Relaxed structures: Cu5Zn4In

A uniaxial stress strained Cu5Zn4In along [110]. Positive strain is tensile. Indices refer to the conventional cell of the ordered crystal (P4/mmm). The atoms and the rest of the lattice relaxed, so that the only stress is the imposed one.

Cu5Zn4In (P4/mmm), unstable to distortion according to a learned potential, relaxed in PBEsol:
{"group": "P4/mmm", "cell": {"a": 3.015, "c": 14.431}, "sites": [["Cu", "1a", 0, 0, 0], ["Cu", "2g", 0, 0, 0.1906], ["Cu", "2g", 0, 0, 0.3773], ["In", "1d", 0.5, 0.5, 0.5], ["Zn", "2h", 0.5, 0.5, 0.0947], ["Zn", "2h", 0.5, 0.5, 0.2843]]}

Cu5Zn4In (P4/mmm), unstable to distortion according to a learned potential, relaxed in HSE06:
{"group": "P4/mmm", "cell": {"a": 3.06, "c": 14.759}, "sites": [["Cu", "1a", 0, 0, 0], ["Cu", "2g", 0, 0, 0.1923], ["Cu", "2g", 0, 0, 0.3797], ["In", "1d", 0.5, 0.5, 0.5], ["Zn", "2h", 0.5, 0.5, 0.0952], ["Zn", "2h", 0.5, 0.5, 0.2858]]}

Cu5Zn4In (P4/mmm), -1.6% uniaxial strain along [110], relaxed in r2SCAN:
{"group": "Cmmm", "cell": {"a": 4.2, "b": 4.249, "c": 14.79}, "sites": [["Cu", "2a", 0, 0, 0], ["Cu", "4k", 0, 0, 0.1907], ["Cu", "4k", 0, 0, 0.3769], ["In", "2c", 0, 0.5, 0.5], ["Zn", "4l", 0, 0.5, 0.0946], ["Zn", "4l", 0, 0.5, 0.2835]]}

Cu5Zn4In (P4/mmm), -1.6% uniaxial strain along [110], relaxed in PBEsol:
{"group": "Cmmm", "cell": {"a": 4.195, "b": 4.245, "c": 14.643}, "sites": [["Cu", "2a", 0, 0, 0], ["Cu", "4k", 0, 0, 0.1906], ["Cu", "4k", 0, 0, 0.3771], ["In", "2c", 0, 0.5, 0.5], ["Zn", "4l", 0, 0.5, 0.0946], ["Zn", "4l", 0, 0.5, 0.2838]]}

Cu5Zn4In (P4/mmm), -1.6% uniaxial strain along [110], relaxed in HSE06:
{"group": "Cmmm", "cell": {"a": 4.259, "b": 4.31, "c": 14.954}, "sites": [["Cu", "2a", 0, 0, 0], ["Cu", "4k", 0, 0, 0.1922], ["Cu", "4k", 0, 0, 0.3793], ["In", "2c", 0, 0.5, 0.5], ["Zn", "4l", 0, 0.5, 0.0951], ["Zn", "4l", 0, 0.5, 0.2852]]}

Cu5Zn4In (P4/mmm), -0.8% uniaxial strain along [110], relaxed in r2SCAN:
{"group": "Cmmm", "cell": {"a": 4.234, "b": 4.261, "c": 14.664}, "sites": [["Cu", "2a", 0, 0, 0], ["Cu", "4k", 0, 0, 0.1906], ["Cu", "4k", 0, 0, 0.377], ["In", "2c", 0, 0.5, 0.5], ["Zn", "4l", 0, 0.5, 0.0946], ["Zn", "4l", 0, 0.5, 0.2838]]}

Cu5Zn4In (P4/mmm), -0.8% uniaxial strain along [110], relaxed in PBEsol:
{"group": "Cmmm", "cell": {"a": 4.229, "b": 4.252, "c": 14.547}, "sites": [["Cu", "2a", 0, 0, 0], ["Cu", "4k", 0, 0, 0.1906], ["Cu", "4k", 0, 0, 0.3772], ["In", "2c", 0, 0.5, 0.5], ["Zn", "4l", 0, 0.5, 0.0946], ["Zn", "4l", 0, 0.5, 0.284]]}

Cu5Zn4In (P4/mmm), -0.8% uniaxial strain along [110], relaxed in HSE06:
{"group": "Cmmm", "cell": {"a": 4.294, "b": 4.321, "c": 14.842}, "sites": [["Cu", "2a", 0, 0, 0], ["Cu", "4k", 0, 0, 0.1923], ["Cu", "4k", 0, 0, 0.3795], ["In", "2c", 0, 0.5, 0.5], ["Zn", "4l", 0, 0.5, 0.0951], ["Zn", "4l", 0, 0.5, 0.2855]]}

Cu5Zn4In (P4/mmm), +0.8% uniaxial strain along [110], relaxed in r2SCAN:
{"group": "Cmmm", "cell": {"a": 4.282, "b": 4.302, "c": 14.445}, "sites": [["Cu", "2a", 0, 0, 0], ["Cu", "4k", 0, 0, 0.1906], ["Cu", "4k", 0, 0, 0.3774], ["In", "2c", 0, 0.5, 0.5], ["Zn", "4l", 0, 0.5, 0.0947], ["Zn", "4l", 0, 0.5, 0.2845]]}

Cu5Zn4In (P4/mmm), +0.8% uniaxial strain along [110], relaxed in PBEsol:
{"group": "Cmmm", "cell": {"a": 4.28, "b": 4.297, "c": 14.29}, "sites": [["Cu", "2a", 0, 0, 0], ["Cu", "4k", 0, 0, 0.1904], ["Cu", "4k", 0, 0, 0.3775], ["In", "2c", 0, 0.5, 0.5], ["Zn", "4l", 0, 0.5, 0.0947], ["Zn", "4l", 0, 0.5, 0.2846]]}

Cu5Zn4In (P4/mmm), +0.8% uniaxial strain along [110], relaxed in HSE06:
{"group": "Cmmm", "cell": {"a": 4.343, "b": 4.363, "c": 14.625}, "sites": [["Cu", "2a", 0, 0, 0], ["Cu", "4k", 0, 0, 0.1923], ["Cu", "4k", 0, 0, 0.3801], ["In", "2c", 0, 0.5, 0.5], ["Zn", "4l", 0, 0.5, 0.0953], ["Zn", "4l", 0, 0.5, 0.2863]]}

Cu5Zn4In (P4/mmm), +1.6% uniaxial strain along [110], relaxed in r2SCAN:
{"group": "Cmmm", "cell": {"a": 4.298, "b": 4.336, "c": 14.312}, "sites": [["Cu", "2a", 0, 0, 0], ["Cu", "4k", 0, 0, 0.1905], ["Cu", "4k", 0, 0, 0.3776], ["In", "2c", 0, 0.5, 0.5], ["Zn", "4l", 0, 0.5, 0.0948], ["Zn", "4l", 0, 0.5, 0.2848]]}

Cu5Zn4In (P4/mmm), +1.6% uniaxial strain along [110], relaxed in PBEsol:
{"group": "Cmmm", "cell": {"a": 4.293, "b": 4.331, "c": 14.175}, "sites": [["Cu", "2a", 0, 0, 0], ["Cu", "4k", 0, 0, 0.1902], ["Cu", "4k", 0, 0, 0.3776], ["In", "2c", 0, 0.5, 0.5], ["Zn", "4l", 0, 0.5, 0.0947], ["Zn", "4l", 0, 0.5, 0.2847]]}

Cu5Zn4In (P4/mmm), +1.6% uniaxial strain along [110], relaxed in HSE06:
{"group": "Cmmm", "cell": {"a": 4.355, "b": 4.398, "c": 14.513}, "sites": [["Cu", "2a", 0, 0, 0], ["Cu", "4k", 0, 0, 0.1922], ["Cu", "4k", 0, 0, 0.3803], ["In", "2c", 0, 0.5, 0.5], ["Zn", "4l", 0, 0.5, 0.0954], ["Zn", "4l", 0, 0.5, 0.2866]]}

Cu5Zn4In (P4/mmm), +1.6% uniaxial strain along [110], other dimensions held, relaxed in r2SCAN:
{"group": "Cmmm", "cell": {"a": 4.268, "b": 4.336, "c": 14.573}, "sites": [["Cu", "2a", 0, 0, 0], ["Cu", "4k", 0, 0, 0.1905], ["Cu", "4k", 0, 0, 0.3768], ["In", "2c", 0, 0.5, 0.5], ["Zn", "4l", 0, 0.5, 0.0946], ["Zn", "4l", 0, 0.5, 0.284]]}

Cu5Zn4In (P4/mmm), +1.6% uniaxial strain along [110], other dimensions held, relaxed in PBEsol:
{"group": "Cmmm", "cell": {"a": 4.263, "b": 4.331, "c": 14.431}, "sites": [["Cu", "2a", 0, 0, 0], ["Cu", "4k", 0, 0, 0.1904], ["Cu", "4k", 0, 0, 0.377], ["In", "2c", 0, 0.5, 0.5], ["Zn", "4l", 0, 0.5, 0.0946], ["Zn", "4l", 0, 0.5, 0.2841]]}

Cu5Zn4In (P4/mmm), +1.6% uniaxial strain along [110], other dimensions held, relaxed in HSE06:
{"group": "Cmmm", "cell": {"a": 4.328, "b": 4.398, "c": 14.756}, "sites": [["Cu", "2a", 0, 0, 0], ["Cu", "4k", 0, 0, 0.1923], ["Cu", "4k", 0, 0, 0.3796], ["In", "2c", 0, 0.5, 0.5], ["Zn", "4l", 0, 0.5, 0.0952], ["Zn", "4l", 0, 0.5, 0.2859]]}
